Relaxed structures: CaSn2Bi2

Films of CaSn2Bi2 with (10-11) faces were cut to different thicknesses. Each has the bulk's composition, and bare surfaces. Indices refer to the conventional cell of the ordered crystal (R-3m). The in-plane lattice was held at the bulk's, and all atoms relaxed.

The (10-11) surface of CaSn2Bi2 (R-3m), 3.9 Å film, relaxed in r2SCAN (VASP):
5
Lattice="4.5401 0 0 -2.2701 9.2393 0 0 0 16.1422" pbc="T T F"
Bi 2.27 7.089 6.354
Sn 2.27 4.888 8.011
Sn 0 3.185 8.132
Ca 0 8.656 8.071
Bi 0 0.984 9.788

The (10-11) surface of CaSn2Bi2 (R-3m), 3.9 Å film, relaxed in PBEsol (Quantum ESPRESSO):
5
Lattice="4.5186 0 0 -2.2593 8.9883 0 0 0 16.1422" pbc="T T F"
Bi 2.259 6.966 6.319
Sn 2.259 4.77 7.983
Ca 0 8.421 8.071
Sn 0 3.083 8.159
Bi 0 0.888 9.823

The (10-11) surface of CaSn2Bi2 (R-3m), 7.7 Å film, relaxed in r2SCAN (VASP):
10
Lattice="4.5401 0 0 -2.2701 9.2393 0 0 0 20.0141" pbc="T T F"
Bi 2.27 7.944 6.284
Sn 0 3.814 7.713
Sn 2.27 5.683 7.987
Ca 0 8.769 8.354
Bi 0 1.58 9.781
Bi 0 5.909 10.233
Ca 2.27 7.96 11.66
Sn 2.27 1.806 12.027
Sn 0 3.675 12.301
Bi 0 8.785 13.73

The (10-11) surface of CaSn2Bi2 (R-3m), 7.7 Å film, relaxed in PBEsol (Quantum ESPRESSO):
10
Lattice="4.5186 0 0 -2.2593 8.9883 0 0 0 20.0141" pbc="T T F"
Bi 2.259 7.929 6.339
Sn 0 3.69 7.652
Sn 2.259 5.579 7.933
Ca 0 8.588 8.441
Bi 0 1.58 9.836
Bi 0 5.705 10.178
Ca 2.259 7.686 11.573
Sn 2.259 1.707 12.081
Sn 0 3.596 12.363
Bi 0 8.345 13.675

The (10-11) surface of CaSn2Bi2 (R-3m), 11.6 Å film, relaxed in r2SCAN (VASP):
15
Lattice="4.5401 0 0 -2.2701 9.2393 0 0 0 23.886" pbc="T T F"
Bi 2.27 7.401 6.061
Sn 0 3.719 7.884
Ca 0 8.646 7.99
Sn 2.27 5.554 8.187
Bi 0 1.327 9.633
Bi 0 6.319 10.289
Sn 2.27 2.528 11.33
Ca 2.27 8.073 11.943
Sn 0 4.378 12.556
Bi 2.27 0.587 13.597
Bi 2.27 5.578 14.253
Sn 0 1.352 15.699
Ca 0 7.499 15.896
Sn 2.27 3.187 16.002
Bi 2.27 8.744 17.825

The (10-11) surface of CaSn2Bi2 (R-3m), 11.6 Å film, relaxed in PBEsol (Quantum ESPRESSO):
15
Lattice="4.5186 0 0 -2.2593 8.9883 0 0 0 23.886" pbc="T T F"
Bi 2.259 7.253 6.082
Sn 0 3.619 7.893
Ca 0 8.433 8.014
Sn 2.259 5.444 8.242
Bi 0 1.247 9.649
Bi 0 6.124 10.311
Sn 2.259 2.512 11.275
Ca 2.259 7.853 11.943
Sn 0 4.206 12.611
Bi 2.259 0.595 13.575
Bi 2.259 5.471 14.237
Sn 0 1.275 15.644
Ca 0 7.273 15.872
Sn 2.259 3.099 15.993
Bi 2.259 8.454 17.804
